Computed properties of Ti2GeSiO8 (I-4)

This crystal was modelled from Hf2GeSiO8 (I-4; itself made from HfGeO4 by substitution) by replacing Hf by Ti.

How was it computed?
The geometry is from r2SCAN (VASP, 520 eV cutoff) under symmetry constraints. Single-point runs followed with TASK (GPAW). Values from PBEsol (VASP) and the machine-learned potential SevenNet-0 follow a separate relaxation.

Computing times, on virtual CPUs of a shared Intel Xeon server
Method | k-points | One run
r2SCAN (VASP) | 6×6×6 | not given
r2SCAN (GPAW) | 6×6×6 | 5.1 min on 6 CPUs
PBEsol (VASP) | 6×6×6 | not given
TASK (GPAW) | 6×6×6 | 8 min on 4 CPUs
SevenNet-0 | n/a | under 1 s on 1 CPU
One run is the wall time to compute the 12-atom cell from scratch, at fixed geometry with those k-points, plus any analysis of its bands, orbitals and charges, which differs between methods.

Where are the atoms?
data_Ti2GeSiO8
_symmetry_space_group_name_H-M 'I-4'
_symmetry_Int_Tables_number 82
_cell_length_a 4.637
_cell_length_b 4.637
_cell_length_c 10.252
_cell_angle_alpha 90
_cell_angle_beta 90
_cell_angle_gamma 90
loop_
_atom_site_label
_atom_site_fract_x
_atom_site_fract_y
_atom_site_fract_z
O1 0.314 0.2526 0.1727
O2 0.2147 0.3157 0.4201
Si1 0.5 0 0.25
Ge1 0 0 0
Ti1 0 0 0.5
Ti2 0 0.5 0.25

Ti has 8 O at 1.95 to 2.28 Å; Si has 4 O at 1.66 Å; Ge has 4 O at 1.78 Å.

What does the calculation predict?
Method | Band gap (eV) | Formation energy (eV/atom) | Volume per atom (Å³) | Bulk modulus (GPa)
r2SCAN | 2.95 | −2.767 | 9.19 | n/a
PBEsol | 2.57 | −2.627 | 9.10 | n/a
SevenNet-0 | n/a | −2.503 | 9.45 | 199
TASK | 3.24 | n/a | n/a | n/a

In r2SCAN the gap is nearly direct; the valence edge is mainly O p; the conduction edge is mainly Ti d.

What is known of its stability?
At 0 K, SevenNet-0 finds no imaginary vibration in a supercell of 48 atoms.